Computed properties of Nd2CdHg (P4/mmm)

Nd2CdHg was built from NdHg (Pm-3m) by making a 1 + 1 superlattice of Hg and Cd (001) planes.

Method
VASP relaxed the cell in PBEsol, with PBE PAW potentials (Cd, Nd, Hg), a 500 eV cutoff, Gaussian smearing of 0.1 eV. A copy was also relaxed with the hybrid HSE06 (our DFT code).

Computing times, on virtual CPUs of a shared AMD EPYC server
Method | k-points | One run
PBEsol (VASP) | 11×11×5 | not given
MVS (VASP) | 11×11×5 | not given
r2SCAN+SOC (VASP) | 11×11×5 | not given
r2SCAN (our DFT code) | 11×11×5 | 90 s on 2 CPUs
HISS (our DFT code) | 9×9×4 | 6.5 min on 16 CPUs
HSE06 (our DFT code) | 9×9×4 | 5.7 min on 16 CPUs
One run is the wall time to compute the 4-atom cell from scratch, at fixed geometry with those k-points, plus any analysis of its bands, orbitals and charges, which differs between methods.

PBEsol: Without U the 4f levels lie too near the Fermi level. HSE06: An open 4f shell can settle in one of several states, which need not be the lowest. HSE06 tends to make a metal's bands too wide and its moments too large, so a GGA is often nearer to measurement. The density of states is a broadened average over interpolated bands, and can be 20% or more from the value at the Fermi level itself. The spins were started parallel, and another order may lie lower.

Structure
The crystal is tetragonal, P4/mmm (No. 123), with a = 3.791 Å, c = 7.579 Å. Its sites are Nd 2g (0, 0, 0.255); Cd 1c (1/2, 1/2, 0); Hg 1d (1/2, 1/2, 1/2).

Stability
At 0 K, the machine-learned potential SevenNet-0 finds no imaginary vibration in a supercell of 16 atoms.

Properties
Formation energy (eV/atom): PBEsol gives −0.426
Spin moment per atom (μB): PBEsol gives 1.89, HSE06 gives 1.92
Volume per atom (Å³): PBEsol gives 27.24, HSE06 gives 28.17
Density of states within 0.4 eV of E_F (states/eV per atom): HSE06 gives 0.66

It has no band gap in PBEsol, and the states at the Fermi level are mainly Nd f. It has none in HISS or HSE06 either. All-electron PBEsol in the program FLEUR disagrees on the density of states within 0.4 eV of E_F, giving 5.10 states/eV per atom. MVS in the program VASP disagrees on the density of states within 0.4 eV of E_F, giving 2.68 states/eV per atom.